Relaxed structures: CoGaB2O6

One point defect at a time was put into CoGaB2O6: B vacancy; O vacancy. The perfect cell has 40 atoms. Its lattice was held, and the atoms relaxed.

CoGaB2O6 (R-3), relaxed in r2SCAN:
{"group": "R-3", "cell": {"a": 4.512, "c": 13.952}, "sites": [["B", "6c", 0, 0, 0.2537], ["Co", "3a", 0, 0, 0], ["Ga", "3b", 0, 0, 0.5], ["O", "18f", 0.0067, 0.3079, 0.7481]]}

CoGaB2O6 (R-3), relaxed in r2SCAN+rVV10:
{"group": "R-3", "cell": {"a": 4.505, "c": 13.888}, "sites": [["B", "6c", 0, 0, 0.2537], ["Co", "3a", 0, 0, 0], ["Ga", "3b", 0, 0, 0.5], ["O", "18f", 0.0068, 0.3084, 0.7481]]}

A neutral B vacancy in CoGaB2O6 (R-3), 40-atom cell, spin-polarized, relaxed in r2SCAN:
{"group": "R3", "cell": {"a": 9.025, "c": 13.952}, "sites": [["B", "3a", 0, 0, 0.7469], ["B", "9b", 0.0023, 0.501, 0.2523], ["B", "9b", 0.1648, 0.8288, 0.0808], ["Co", "3a", 0, 0, 0.0019], ["Co", "9b", 0.0019, 0.4968, 0.9976], ["Ga", "3a", 0, 0, 0.4962], ["Ga", "9b", 0.1662, 0.3364, 0.8351], ["O", "9b", 0.0025, 0.6536, 0.2539], ["O", "9b", 0.0128, 0.1788, 0.5849], ["O", "9b", 0.0167, 0.8331, 0.0886], ["O", "9b", 0.0185, 0.3365, 0.0793], ["O", "9b", 0.0199, 0.1751, 0.2529], ["O", "9b", 0.1541, 0.1513, 0.7481], ["O", "9b", 0.1643, 0.6765, 0.0786], ["O", "9b", 0.1683, 0.4832, 0.5813]]}

A neutral B vacancy in CoGaB2O6 (R-3), 40-atom cell, spin-polarized, relaxed in PBEsol (doubtful):
{"group": "R3", "cell": {"a": 9.026, "c": 13.906}, "sites": [["B", "3a", 0, 0, 0.7494], ["B", "9b", 0.1654, 0.831, 0.5885], ["B", "9b", 0.1656, 0.8321, 0.0774], ["Co", "3a", 0, 0, 0.0015], ["Co", "9b", 0.0012, 0.4963, 0.9973], ["Ga", "3a", 0, 0, 0.4958], ["Ga", "9b", 0.1677, 0.3415, 0.8366], ["O", "9b", 0.0041, 0.6564, 0.2527], ["O", "9b", 0.0151, 0.1822, 0.5858], ["O", "9b", 0.0164, 0.8387, 0.0813], ["O", "9b", 0.0176, 0.3386, 0.0798], ["O", "9b", 0.0222, 0.175, 0.251], ["O", "9b", 0.1545, 0.1525, 0.7501], ["O", "9b", 0.1619, 0.6776, 0.0782], ["O", "9b", 0.1729, 0.4886, 0.5876]]}

A neutral B vacancy in CoGaB2O6 (R-3), 40-atom cell, spin-polarized, relaxed in r2SCAN+rVV10:
{"group": "R3", "cell": {"a": 9.011, "c": 13.888}, "sites": [["B", "3a", 0, 0, 0.747], ["B", "9b", 0.0023, 0.501, 0.2523], ["B", "9b", 0.165, 0.829, 0.0808], ["Co", "3a", 0, 0, 0.0019], ["Co", "9b", 0.002, 0.497, 0.9976], ["Ga", "3a", 0, 0, 0.4962], ["Ga", "9b", 0.1664, 0.3368, 0.8352], ["O", "9b", 0.0024, 0.6538, 0.2539], ["O", "9b", 0.0126, 0.1787, 0.5849], ["O", "9b", 0.0166, 0.8334, 0.0885], ["O", "9b", 0.0182, 0.3366, 0.0793], ["O", "9b", 0.02, 0.1745, 0.2527], ["O", "9b", 0.1544, 0.1516, 0.7482], ["O", "9b", 0.1643, 0.6764, 0.0786], ["O", "9b", 0.1682, 0.4834, 0.5813]]}

A neutral O vacancy in CoGaB2O6 (R-3), 40-atom cell, spin-polarized, relaxed in r2SCAN:
39
Lattice="4.4416 2.7686 4.624 0.0421 -5.1097 4.7607 4.5817 -2.6378 -4.5634" pbc="T T T"
O 5.226 -3.672 -1.158
O 5.242 -1.33 -1.111
B 4.597 -2.501 -1.018
O 3.182 -2.423 -0.742
B 2.738 -1.869 0.577
O 1.613 -2.38 1.064
O 6.104 -2.362 1.247
O 3.663 -1.175 1.227
O 5.939 -5.215 1.332
O 3.896 -3.982 1.337
B 6.79 -1.176 1.276
O 8.156 -1.131 1.296
O 6.1 0.002 1.284
O 3.889 -6.344 1.435
B 4.574 -5.162 1.379
Ga 0.07 -2.52 2.327
Ga 4.541 -2.482 2.433
Ga 6.89 -6.251 2.644
O 0.899 -3.758 3.537
O 2.942 -2.603 3.522
O 7.494 -2.516 3.531
O 5.146 -1.042 3.523
O 3.1 0.143 3.467
B 4.47 0.138 3.483
O 5.141 1.325 3.466
B 2.256 -3.776 3.593
O 5.441 -3.712 3.598
B 6.804 -3.68 3.586
O 2.889 -4.981 3.73
O 7.474 -4.849 3.678
Co 6.684 -1.294 4.744
Co 2.23 -1.182 4.673
Co 4.584 -4.966 4.821
B 4.429 -2.408 5.944
O 3.796 -1.212 5.887
O 3.748 -3.591 5.961
O 5.793 -2.432 5.966
Ga 6.724 -3.617 7.104
Co 4.472 -2.325 9.35

A neutral O vacancy in CoGaB2O6 (R-3), 40-atom cell, spin-polarized, relaxed in PBEsol (doubtful):
39
Lattice="4.4427 2.7689 4.6087 0.0422 -5.1111 4.7454 4.5826 -2.638 -4.5481" pbc="T T T"
O 5.251 -3.64 -1.24
B 4.594 -2.501 -1.003
O 5.221 -1.302 -1.001
O 3.165 -2.476 -0.731
Co 6.799 -3.808 0.109
B 2.73 -1.838 0.554
O 1.653 -2.456 1.072
O 3.854 -4.005 1.25
O 3.622 -1.078 1.193
O 6.037 0.009 1.184
O 6.054 -2.376 1.308
B 6.733 -1.186 1.257
O 8.101 -1.145 1.313
B 4.561 -5.189 1.359
O 5.929 -5.213 1.351
O 3.907 -6.387 1.483
Ga 9.037 -2.414 2.428
Ga 4.546 -2.489 2.461
Ga 6.916 -6.25 2.618
O 3.14 0.148 3.437
O 5.183 1.354 3.437
O 0.929 -3.788 3.533
O 2.959 -2.592 3.467
B 4.508 0.159 3.494
B 2.294 -3.771 3.589
O 5.395 -3.769 3.638
O 5.209 -1.028 3.588
O 2.949 -4.987 3.746
O 7.492 -4.852 3.664
B 6.767 -3.71 3.668
O 7.45 -2.525 3.666
Co 6.725 -1.187 4.727
Co 4.551 -5.008 4.791
Co 9.059 -4.975 4.795
O 3.817 -3.607 5.846
B 4.47 -2.391 5.828
O 5.853 -2.393 5.813
O 3.791 -1.225 5.895
Ga 6.703 -3.595 7.007

A neutral O vacancy in CoGaB2O6 (R-3), 40-atom cell, spin-polarized, relaxed in r2SCAN+rVV10:
39
Lattice="4.435 2.7641 4.6029 0.0421 -5.1022 4.7394 4.5747 -2.6335 -4.5423" pbc="T T T"
O 5.221 -3.668 -1.153
O 5.233 -1.327 -1.108
B 4.589 -2.498 -1.016
O 3.175 -2.419 -0.743
B 2.729 -1.859 0.575
O 1.605 -2.373 1.062
O 6.092 -2.359 1.24
O 3.655 -1.168 1.226
O 5.932 -5.205 1.323
O 3.888 -3.974 1.328
B 6.779 -1.174 1.269
O 8.144 -1.128 1.291
O 6.089 0.003 1.278
O 3.883 -6.335 1.427
B 4.567 -5.154 1.37
Ga 0.071 -2.518 2.317
Ga 4.534 -2.478 2.422
Ga 6.88 -6.245 2.629
O 0.897 -3.755 3.525
O 2.939 -2.601 3.504
O 7.485 -2.512 3.514
O 5.14 -1.041 3.509
O 3.093 0.141 3.452
B 4.462 0.138 3.47
O 5.132 1.325 3.452
B 2.254 -3.772 3.579
O 5.433 -3.707 3.579
B 6.796 -3.677 3.57
O 2.885 -4.978 3.717
O 7.465 -4.845 3.665
Co 6.676 -1.291 4.723
Co 2.225 -1.181 4.651
Co 4.579 -4.959 4.799
O 3.743 -3.587 5.93
B 4.423 -2.403 5.917
O 5.786 -2.427 5.942
O 3.788 -1.21 5.861
Ga 6.716 -3.615 7.073
Co 4.471 -2.322 9.313
